Tetragonal PbGe5 from first principles

PbGe5 was derived from SnGe5 (P-4m2; itself made from Ge by substitution) by replacing Sn by Pb.

We optimised the atoms and lattice with plane-wave r2SCAN, keeping the symmetry. For comparison we relaxed it with the hybrid HSE06.

Computing times, on virtual CPUs of a shared AMD EPYC server
Method | k-points | One run
r2SCAN | 7×7×2 | 98 s on 1 CPU
r2SCAN+rVV10 | 7×7×2 | 60 s on 1 CPU
HSE06 | 7×7×2 | 68 s on 8 CPUs
HISS | 7×7×2 | 88 s on 6 CPUs
One run is the wall time to compute the 12-atom cell from scratch, at fixed geometry with those k-points, plus any analysis of its bands, orbitals and charges, which differs between methods.

For the thermal conductivity, force constants were fitted to randomly displaced supercells, with k-meshes of their own, for the phonons' Boltzmann equation with three-phonon, four-phonon and isotope scattering. The crystal is perfect, ordered and at its 0 K volume, and conduction and scattering by electrons are left out. With r2SCAN or PBEsol, half of about 90 measured crystals came within a fifth and nine in ten within a factor of 2, not counting the softest and most anharmonic, for which no value is given. Where a gap was too narrow for Born charges, long-range dipole forces are left out, which in tests changed a value by up to about 10%. A random alloy can conduct several times less than an ordered one, and tens of times less if its masses differ widely. A learned potential lacks long-range dipole forces, and is typically 10 to 25% from DFT. HSE06 tends to make a metal's bands too wide and its moments too large, so a GGA is often nearer to measurement.

{"space_group": "P-4m2 (No. 115)", "abc_angstrom": [4.153, 4.153, 17.863], "angles": [90, 90, 90], "sites": [["Ge", "2e", 0, 0, 0.155], ["Ge", "2g", 0.5, 0, 0.0776], ["Ge", "1b", 0.5, 0.5, 0], ["Ge", "2g", 0, 0.5, 0.233], ["Ge", "2f", 0.5, 0.5, 0.31], ["Ge", "1d", 0, 0, 0.5], ["Pb", "2g", 0.5, 0, 0.4056]]}

At 0 K, r2SCAN finds no imaginary vibration at the zone centre. In r2SCAN it is unstable against its elements.

Property | r2SCAN | HSE06
Formation energy (eV/atom) | 0.126 | 0.139
Volume per atom (Å³) | 25.68 | 25.67
Mean lattice thermal conductivity at 300 K (W/(m K)) | 11.3 | n/a
Bulk modulus (GPa) | n/a | 59

It has no band gap in r2SCAN, and the states at the Fermi level are mainly Ge p and Ge s. It has none in HSE06 or HISS either. The machine-learned potential PET-OMAD-S disagrees on the mean lattice thermal conductivity at 300 K, giving 6.1 W/(m K). PBEsol in a DFT program disagrees on the mean lattice thermal conductivity at 300 K, giving 7.2 W/(m K).